Computed properties of Ga5SbAs6 (P3m1)

Ga5SbAs6 was derived from Ga5AlAs6 (P3m1; itself made from GaAs by substitution) by replacing Al by Sb.

Structure relaxed by PBEsol in the program GPAW. Relaxed separately: the machine-learned potential PET-OMat-S.

Computing times, on virtual CPUs of a shared server
Method | k-points | One run
PBEsol (GPAW) | 9×9×2 | 2.9 min on 2 CPUs
r2SCAN (GPAW) | 9×9×2 | 3.1 min on 8 CPUs
PET-OMat-S | n/a | under 1 s on 1 CPU
One run is the wall time to compute the 12-atom cell from scratch, at fixed geometry with those k-points, plus any analysis of its bands, orbitals and charges, which differs between methods.

A machine-learned potential finds that this structure, once disturbed, distorts and gains at least 40 meV per atom. The density of states is a broadened average over interpolated bands, and can be 20% or more from the value at the Fermi level itself.

The crystal is trigonal (P3m1). Its primitive cell in POSCAR format:
Ga5SbAs6
1.0
2.0108 3.4829 0
-4.0217 0 0
0 0 21.0133
Sb Ga As
1 5 6
Direct
0.6667 0.3333 0.669
0 0 0.0106
0.6667 0.3333 0.1674
0.3333 0.6667 0.3242
0 0 0.4807
0.3333 0.6667 0.8539
0 0 0.1288
0.6667 0.3333 0.2855
0.3333 0.6667 0.4426
0 0 0.6004
0.6667 0.3333 0.8146
0.3333 0.6667 0.9723

At 0 K, PET-OMat-S finds a vibration that is very soft or unstable.

Method | Formation energy (eV/atom) | Volume per atom (Å³) | Density of states within 0.4 eV of E_F (states/eV per atom)
PBEsol | −0.152 | 24.53 | 0.27
PET-OMat-S | −0.194 | 25.50 | n/a

It has no band gap in PBEsol.